Relaxed structures: Hf3TiO8

Biaxial strain was applied to Hf3TiO8 in the (001) plane. Positive strain is tensile. Indices refer to the conventional cell of the ordered crystal (Immm). On the tetragonal axes of the simpler crystal in which Hf and Ti aren't told apart, (001) is of the type {110}. The atoms and the rest of the lattice relaxed, so that the only stress is the imposed one.

Hf3TiO8 (Immm), +0.75% biaxial strain in the (001) plane, relaxed in PBEsol (VASP):
{"group": "Immm", "cell": {"a": 6.323, "b": 6.712, "c": 6.778}, "sites": [["Hf", "2d", 0, 0.5, 0], ["Hf", "4e", 0.2498, 0.5, 0.5], ["O", "4i", 0, 0, 0.2004], ["O", "4j", 0, 0.5, 0.3034], ["O", "8n", 0.2378, 0.1903, 0.5], ["Ti", "2c", 0, 0, 0.5]]}

Hf3TiO8 (Immm), +1.5% biaxial strain in the (001) plane, relaxed in PBEsol (VASP):
{"group": "Immm", "cell": {"a": 6.37, "b": 6.695, "c": 6.828}, "sites": [["Hf", "2d", 0, 0.5, 0], ["Hf", "4e", 0.2497, 0.5, 0.5], ["O", "4i", 0, 0, 0.1993], ["O", "4j", 0, 0.5, 0.3034], ["O", "8n", 0.2376, 0.1897, 0.5], ["Ti", "2c", 0, 0, 0.5]]}

Hf3TiO8 (Immm), +2.25% biaxial strain in the (001) plane, relaxed in PBEsol (VASP):
{"group": "Immm", "cell": {"a": 6.417, "b": 6.678, "c": 6.879}, "sites": [["Hf", "2d", 0, 0.5, 0], ["Hf", "4e", 0.2495, 0.5, 0.5], ["O", "4i", 0, 0, 0.1982], ["O", "4j", 0, 0.5, 0.3034], ["O", "8n", 0.2374, 0.1891, 0.5], ["Ti", "2c", 0, 0, 0.5]]}

Hf3TiO8 (Immm), +2.25% biaxial strain in the (001) plane, other dimensions held, relaxed in PBEsol (VASP):
{"group": "Immm", "cell": {"a": 6.417, "b": 6.73, "c": 6.879}, "sites": [["Hf", "2d", 0, 0.5, 0], ["Hf", "4e", 0.2495, 0.5, 0.5], ["O", "4i", 0, 0, 0.198], ["O", "4j", 0, 0.5, 0.3036], ["O", "8n", 0.2376, 0.1892, 0.5], ["Ti", "2c", 0, 0, 0.5]]}
